Relaxed structures: Ga4B2N4AsP

In Ga4B2N4AsP, every Ga atom was replaced by Al or In. Each began in the structure of Ga4B2N4AsP, and the atoms and the lattice relaxed within its symmetry.

In4B2N4AsP (Cm), held on the lattice of Ga4B2N4AsP, relaxed in r2SCAN:
{"group": "Cm", "cell": {"a": 5.717, "b": 9.347, "c": 5.716, "beta": 111.05}, "sites": [["As", "2a", 0.161, 0.5, 0.8393], ["B", "2a", 0.0254, 0.5, 0.4648], ["B", "2a", 0.0357, 0, 0.9742], ["In", "4b", 0.4806, 0.182, 0.0185], ["In", "4b", 0.4865, 0.325, 0.5143], ["N", "4b", 0.1061, 0.1383, 0.8915], ["N", "4b", 0.1075, 0.3602, 0.3949], ["P", "2a", 0.1666, 0, 0.3333]]}

In4B2N4AsP (Cm), held on the lattice of Ga4B2N4AsP, relaxed in PBEsol:
{"group": "Cm", "cell": {"a": 5.712, "b": 9.321, "c": 5.712, "beta": 111.19}, "sites": [["As", "2a", 0.1615, 0.5, 0.8389], ["B", "2a", 0.025, 0.5, 0.465], ["B", "2a", 0.0355, 0, 0.9746], ["In", "4b", 0.4807, 0.1821, 0.0185], ["In", "4b", 0.4866, 0.3251, 0.5141], ["N", "4b", 0.1059, 0.1383, 0.8915], ["N", "4b", 0.1074, 0.3602, 0.3953], ["P", "2a", 0.167, 0, 0.3328]]}
